Computed properties of Ge4C (C2/m)

This crystal was modelled from Ge4Si (C2/m; itself made from Ge by substitution) by replacing Si by C.

How was it computed?
We optimised the atoms and lattice with plane-wave PBEsol in GPAW, keeping the symmetry. For comparison we relaxed it with the machine-learned potential PET-OMAD-S.

Computing times, on virtual CPUs of a shared server
Method | k-points | One run
PBEsol (GPAW) | 8×8×8 | 5.2 min on 8 CPUs
PET-OMAD-S | n/a | under 1 s on 1 CPU
One run is the wall time to compute the 10-atom cell from scratch, at fixed geometry with those k-points, plus any analysis of its bands, orbitals and charges, which differs between methods.

The density of states is a broadened average over interpolated bands, and can be 20% or more from the value at the Fermi level itself. The formation energy's elemental references include diamond-cubic C.

What does the calculation predict?
Property | PBEsol | PET-OMAD-S
Formation energy (eV/atom) | 0.365 | 0.344
Volume per atom (Å³) | 18.05 | 17.84
Bulk modulus (GPa) | n/a | 92
Density of states at E_F (states/eV per atom) | 0.07 | n/a

It has no band gap in PBEsol, and the states at the Fermi level are mainly Ge p.

What is known of its stability?
At 0 K, PET-OMAD-S finds no imaginary vibration in a supercell of 40 atoms. In PBEsol it is unstable against its elements.

Where are the atoms?
The crystal is monoclinic (C2/m). Its primitive cell in fractional coordinates:
a, b, c = 3.693, 6.453, 8.305 Å; α, β, γ = 74.51°, 102.85°, 106.63°
C 0.3068 0.2948 0.3187
C 0.6932 0.7052 0.6813
Ge 0.3029 0.5104 0.0954
Ge 0.5129 0.8849 0.1409
Ge 0.4871 0.1151 0.8591
Ge 0.6971 0.4896 0.9046
Ge 0.8613 0.0237 0.6989
Ge 0.8845 0.3256 0.4435
Ge 0.1155 0.6744 0.5565
Ge 0.1387 0.9763 0.3011